Relaxed structures: FeAsTe

A uniaxial stress strained FeAsTe along [010]. Positive strain is tensile. The atoms and the rest of the lattice relaxed, so that the only stress is the imposed one.

FeAsTe (P21/c), relaxed in HISS (our DFT code):
{"group": "P2_1/c", "cell": {"a": 6.148, "b": 6.142, "c": 6.166, "beta": 114.55}, "sites": [["As", "4e", 0.1456, 0.6423, 0.3343], ["Fe", "4e", 0.2143, 0.5091, 0.7065], ["Te", "4e", 0.3424, 0.1243, 0.6359]]}

FeAsTe (P21/c), relaxed in LDA (CP2K):
{"group": "P2_1/c", "cell": {"a": 6.135, "b": 6.021, "c": 6.173, "beta": 114.71}, "sites": [["As", "4e", 0.1419, 0.652, 0.3382], ["Fe", "4e", 0.2142, 0.509, 0.7066], ["Te", "4e", 0.3465, 0.1301, 0.6334]]}

FeAsTe (P21/c), -1% uniaxial strain along [010], relaxed in HSE06 (our DFT code):
{"group": "P2_1/c", "cell": {"a": 6.161, "b": 6.048, "c": 6.189, "beta": 114.53}, "sites": [["As", "4e", 0.1445, 0.6452, 0.3355], ["Fe", "4e", 0.2148, 0.5088, 0.7066], ["Te", "4e", 0.3444, 0.1264, 0.6339]]}

FeAsTe (P21/c), -1% uniaxial strain along [010], relaxed in PBEsol (our DFT code):
{"group": "P2_1/c", "cell": {"a": 6.153, "b": 5.975, "c": 6.198, "beta": 114.66}, "sites": [["As", "4e", 0.1431, 0.6505, 0.3375], ["Fe", "4e", 0.2155, 0.5083, 0.7067], ["Te", "4e", 0.3473, 0.1302, 0.6319]]}

FeAsTe (P21/c), -1% uniaxial strain along [010], relaxed in r2SCAN (our DFT code):
{"group": "P2_1/c", "cell": {"a": 6.211, "b": 6.041, "c": 6.237, "beta": 114.17}, "sites": [["As", "4e", 0.1428, 0.6475, 0.3376], ["Fe", "4e", 0.2149, 0.5092, 0.7077], ["Te", "4e", 0.3465, 0.1285, 0.6338]]}

FeAsTe (P21/c), -1% uniaxial strain along [010], relaxed in N12 (VASP):
{"group": "P2_1/c", "cell": {"a": 6.093, "b": 5.929, "c": 6.141, "beta": 115.26}, "sites": [["As", "4e", 0.1445, 0.6514, 0.3374], ["Fe", "4e", 0.2156, 0.5073, 0.7068], ["Te", "4e", 0.3463, 0.1292, 0.633]]}

FeAsTe (P21/c), -1% uniaxial strain along [010], relaxed in HISS (our DFT code):
{"group": "P2_1/c", "cell": {"a": 6.153, "b": 6.082, "c": 6.173, "beta": 114.56}, "sites": [["As", "4e", 0.1454, 0.6423, 0.3344], ["Fe", "4e", 0.2145, 0.5091, 0.7065], ["Te", "4e", 0.3426, 0.1245, 0.6353]]}

FeAsTe (P21/c), -1% uniaxial strain along [010], relaxed in LDA (CP2K):
{"group": "P2_1/c", "cell": {"a": 6.146, "b": 5.96, "c": 6.186, "beta": 114.77}, "sites": [["As", "4e", 0.1416, 0.6515, 0.3382], ["Fe", "4e", 0.2143, 0.5089, 0.7065], ["Te", "4e", 0.3466, 0.13, 0.6329]]}

FeAsTe (P21/c), -2% uniaxial strain along [010], relaxed in HSE06 (our DFT code):
{"group": "P2_1/c", "cell": {"a": 6.169, "b": 5.987, "c": 6.2, "beta": 114.57}, "sites": [["As", "4e", 0.1443, 0.6449, 0.3357], ["Fe", "4e", 0.2149, 0.5088, 0.7066], ["Te", "4e", 0.3446, 0.1265, 0.6333]]}

FeAsTe (P21/c), -2% uniaxial strain along [010], relaxed in PBEsol (our DFT code):
{"group": "P2_1/c", "cell": {"a": 6.165, "b": 5.915, "c": 6.212, "beta": 114.73}, "sites": [["As", "4e", 0.1428, 0.6498, 0.3376], ["Fe", "4e", 0.2156, 0.5083, 0.7066], ["Te", "4e", 0.3474, 0.1301, 0.6313]]}

FeAsTe (P21/c), -2% uniaxial strain along [010], relaxed in r2SCAN (our DFT code):
{"group": "P2_1/c", "cell": {"a": 6.222, "b": 5.98, "c": 6.248, "beta": 114.22}, "sites": [["As", "4e", 0.1426, 0.647, 0.3377], ["Fe", "4e", 0.215, 0.5092, 0.7076], ["Te", "4e", 0.3466, 0.1286, 0.6333]]}

FeAsTe (P21/c), -2% uniaxial strain along [010], relaxed in N12 (VASP):
{"group": "P2_1/c", "cell": {"a": 6.105, "b": 5.869, "c": 6.156, "beta": 115.36}, "sites": [["As", "4e", 0.1443, 0.6505, 0.3374], ["Fe", "4e", 0.2157, 0.5074, 0.7066], ["Te", "4e", 0.3465, 0.1291, 0.6323]]}

FeAsTe (P21/c), -2% uniaxial strain along [010], relaxed in HISS (our DFT code):
{"group": "P2_1/c", "cell": {"a": 6.16, "b": 6.021, "c": 6.181, "beta": 114.57}, "sites": [["As", "4e", 0.1451, 0.6421, 0.3345], ["Fe", "4e", 0.2146, 0.5091, 0.7064], ["Te", "4e", 0.3429, 0.1247, 0.6346]]}

FeAsTe (P21/c), -2% uniaxial strain along [010], relaxed in LDA (CP2K):
{"group": "P2_1/c", "cell": {"a": 6.157, "b": 5.9, "c": 6.2, "beta": 114.84}, "sites": [["As", "4e", 0.1414, 0.6508, 0.3383], ["Fe", "4e", 0.2145, 0.5089, 0.7064], ["Te", "4e", 0.3467, 0.1299, 0.6323]]}

FeAsTe (P21/c), -3% uniaxial strain along [010], relaxed in HSE06 (our DFT code):
{"group": "P2_1/c", "cell": {"a": 6.179, "b": 5.926, "c": 6.21, "beta": 114.61}, "sites": [["As", "4e", 0.1439, 0.6445, 0.3358], ["Fe", "4e", 0.2151, 0.5088, 0.7065], ["Te", "4e", 0.3449, 0.1265, 0.6328]]}

FeAsTe (P21/c), -3% uniaxial strain along [010], relaxed in PBEsol (our DFT code):
{"group": "P2_1/c", "cell": {"a": 6.178, "b": 5.854, "c": 6.227, "beta": 114.8}, "sites": [["As", "4e", 0.1425, 0.649, 0.3377], ["Fe", "4e", 0.2157, 0.5083, 0.7064], ["Te", "4e", 0.3476, 0.1298, 0.6308]]}

FeAsTe (P21/c), -3% uniaxial strain along [010], relaxed in r2SCAN (our DFT code):
{"group": "P2_1/c", "cell": {"a": 6.232, "b": 5.919, "c": 6.261, "beta": 114.26}, "sites": [["As", "4e", 0.1424, 0.6466, 0.3378], ["Fe", "4e", 0.2151, 0.5091, 0.7075], ["Te", "4e", 0.3467, 0.1285, 0.6328]]}

FeAsTe (P21/c), -3% uniaxial strain along [010], relaxed in N12 (VASP):
{"group": "P2_1/c", "cell": {"a": 6.117, "b": 5.809, "c": 6.171, "beta": 115.44}, "sites": [["As", "4e", 0.144, 0.6495, 0.3374], ["Fe", "4e", 0.2157, 0.5076, 0.7064], ["Te", "4e", 0.3466, 0.1289, 0.6315]]}

FeAsTe (P21/c), -3% uniaxial strain along [010], relaxed in HISS (our DFT code):
{"group": "P2_1/c", "cell": {"a": 6.167, "b": 5.959, "c": 6.191, "beta": 114.6}, "sites": [["As", "4e", 0.1448, 0.6418, 0.3345], ["Fe", "4e", 0.2148, 0.5091, 0.7063], ["Te", "4e", 0.3431, 0.1249, 0.6339]]}

FeAsTe (P21/c), -3% uniaxial strain along [010], relaxed in LDA (CP2K):
{"group": "P2_1/c", "cell": {"a": 6.17, "b": 5.84, "c": 6.215, "beta": 114.91}, "sites": [["As", "4e", 0.1411, 0.65, 0.3383], ["Fe", "4e", 0.2145, 0.509, 0.7062], ["Te", "4e", 0.3468, 0.1296, 0.6317]]}

FeAsTe (P21/c), -3% uniaxial strain along [010], other dimensions held, relaxed in HSE06 (our DFT code):
{"group": "P2_1/c", "cell": {"a": 6.153, "b": 5.926, "c": 6.18, "beta": 114.49}, "sites": [["As", "4e", 0.1441, 0.6448, 0.3354], ["Fe", "4e", 0.2152, 0.5087, 0.7064], ["Te", "4e", 0.3451, 0.1268, 0.6327]]}

FeAsTe (P21/c), -3% uniaxial strain along [010], other dimensions held, relaxed in PBEsol (our DFT code):
{"group": "P2_1/c", "cell": {"a": 6.142, "b": 5.854, "c": 6.185, "beta": 114.59}, "sites": [["As", "4e", 0.1429, 0.6494, 0.3371], ["Fe", "4e", 0.2159, 0.5081, 0.7063], ["Te", "4e", 0.3477, 0.13, 0.6308]]}

FeAsTe (P21/c), -3% uniaxial strain along [010], other dimensions held, relaxed in r2SCAN (our DFT code):
{"group": "P2_1/c", "cell": {"a": 6.202, "b": 5.919, "c": 6.227, "beta": 114.14}, "sites": [["As", "4e", 0.1427, 0.6469, 0.3374], ["Fe", "4e", 0.2153, 0.509, 0.7075], ["Te", "4e", 0.3468, 0.1286, 0.6328]]}

FeAsTe (P21/c), -3% uniaxial strain along [010], other dimensions held, relaxed in N12 (VASP):
{"group": "P2_1/c", "cell": {"a": 6.082, "b": 5.809, "c": 6.128, "beta": 115.19}, "sites": [["As", "4e", 0.1443, 0.65, 0.3369], ["Fe", "4e", 0.2159, 0.5073, 0.7063], ["Te", "4e", 0.3467, 0.129, 0.6317]]}

FeAsTe (P21/c), -3% uniaxial strain along [010], other dimensions held, relaxed in HISS (our DFT code):
{"group": "P2_1/c", "cell": {"a": 6.147, "b": 5.959, "c": 6.165, "beta": 114.53}, "sites": [["As", "4e", 0.1449, 0.6422, 0.3344], ["Fe", "4e", 0.2149, 0.509, 0.7064], ["Te", "4e", 0.3433, 0.1251, 0.634]]}

FeAsTe (P21/c), -3% uniaxial strain along [010], other dimensions held, relaxed in LDA (CP2K):
{"group": "P2_1/c", "cell": {"a": 6.135, "b": 5.84, "c": 6.173, "beta": 114.72}, "sites": [["As", "4e", 0.1415, 0.6503, 0.3378], ["Fe", "4e", 0.2147, 0.5088, 0.7062], ["Te", "4e", 0.3469, 0.1298, 0.6318]]}
